TaV2W3C3 (P3m1)

This crystal was built from TaNb2W3C3 (P3m1; itself made from Nb2C by substitution) by replacing Nb by V.

Method
Structure relaxed by r2SCAN in our DFT code. Relaxed separately: PBEsol (our DFT code).

Computing times, on virtual CPUs of a shared AMD EPYC server
Method | k-points | One run
r2SCAN (our DFT code) | 12×12×2 | 42 s on 1 CPU
PBEsol (our DFT code) | 12×12×2 | 24 s on 1 CPU
MGGAC (VASP) | 12×12×2 | not given
rSCAN (VASP) | 12×12×2 | not given
HSE06 (our DFT code) | 11×11×2 | 68 s on 4 CPUs
HSEsol (our DFT code) | 11×11×2 | 54 s on 4 CPUs
One run is the wall time to compute the 9-atom cell from scratch, at fixed geometry with those k-points, plus any analysis of its bands, orbitals and charges, which differs between methods.

The formation energy's elemental references include diamond-cubic C. The resistivity is only the part that phonons cause in a perfect, ordered crystal, by the Boltzmann equation with harmonic phonons and no thermal expansion. In tests, half of 74 compounds measured 1.1 to 2 times r2SCAN's value, or 1.2 to 2.1 times PBEsol's, in part from their defects. A quarter measured more, carbides often several times as much, and a few about a third less than was computed. Spin-orbit coupling is left out, and can matter with Ta or W: in tests with Ta, W, Re, Ir and Pt, leaving it out put the resistivity 4 to 36% low. The mean over directions is the inverse of the mean conductivity, and is near a polycrystal's value.

Structure
Trigonal, P3m1 (No. 156), with a = 3.013 Å, c = 13.887 Å
C 1b (1/3, 2/3, 0.9953), 1b (1/3, 2/3, 0.3358), 1b (1/3, 2/3, 0.6709)
V 1c (2/3, 1/3, 0.4116), 1a (0, 0, 0.9191)
Ta 1a (0, 0, 0.5795)
W 1a (0, 0, 0.2478), 1c (2/3, 1/3, 0.0831), 1c (2/3, 1/3, 0.7570)

Properties
Method | Formation energy (eV/atom) | Volume per atom (Å³) | Resistivity from phonons at 300 K (mean over directions), in μΩ cm | Bulk modulus (GPa)
r2SCAN | −0.357 | 12.13 | 17.4 | n/a
PBEsol | −0.354 | 11.97 | 14.4 | 287

It has no band gap in r2SCAN, and the states at the Fermi level are mainly W d and V d. It has none in HSE06 or HSEsol either.

Stability
At 0 K, r2SCAN finds no imaginary vibration in a supercell of 450 atoms.